Magnetic moments of Li2Ni5Ga3 (Cmcm)

The starting structure is that of Ni5Ga3Sn2 (Cmcm), with Sn replaced by Li.

VASP relaxed the atoms and the lattice in PBE, with PBE PAW potentials (Li_sv, Ni_pv, Ga_d), a 520 eV cutoff, Gaussian smearing of 0.1 eV and 7×7×3 k-points along the computed cell's own vectors. The spins are collinear and spin–orbit coupling is left out, so no moment has an orbital part. An atom's moment is the part within a sphere round it, so the atoms' moments needn't add up to the cell's.

Computing times, on virtual CPUs of a shared Intel Xeon server
Method | k-points | Work | Runs | Total CPU time
PBE (VASP) | 7×7×3 | 1 cell of 20 atoms, relaxed | 4 | 5.6 h
A total includes any relaxation, mostly from another method's geometry, and further runs for band edges, spin states, other properties or references, whose cells and meshes can differ.

The PBE formation energy is against the pure elements, each relaxed by the same method, and has no fitted corrections. In a test on known compounds, such values lay typically 0.05 eV per atom from measured enthalpies, and over 0.18 in one case of ten. It doesn't show whether the crystal is stable against other compounds.

The crystal is orthorhombic, Cmcm (No. 63), with a = 4.122 Å, b = 12.094 Å, c = 10.371 Å. These and the sites are of the conventional cell, and the computed one has 20 atoms.

Element | Site | Position | Spin moment in PBE (μB)
Li | 4c | 0, 0.2190, 3/4 | 0.00
Li | 4c | 0, 0.5438, 1/4 | 0.00
Ni | 8f | 0, 0.3427, 0.1333 | 0.00
Ni | 8f | 0, 0.0175, 0.6298 | 0.00
Ni | 4c | 0, 0.1604, 1/4 | 0.00
Ga | 8f | 0, 0.1716, 0.0185 | 0.00
Ga | 4b | 0, 1/2, 0 | 0.00

Property | Method and value
Net spin moment of the 20-atom cell | PBE gives 0.00 μB
Formation energy | PBE gives −0.221 eV/atom
Volume | PBE gives 12.92 Å³ per atom

In PBE the state given has no atom with a moment of 0.1 μB or more, and no gap or one of under 0.1 eV. Its spins started with sizes of 1.5 μB on Ni. The crystal was first relaxed from a start with parallel spins, and two other patterns of signs were then tried at that geometry. Both ended with much the same moments as the first. An order that wasn't tried may lie lower. The relaxation kept the symmetry of the atoms and their starting spins. Any distortions of under 0.02 Å were then averaged out.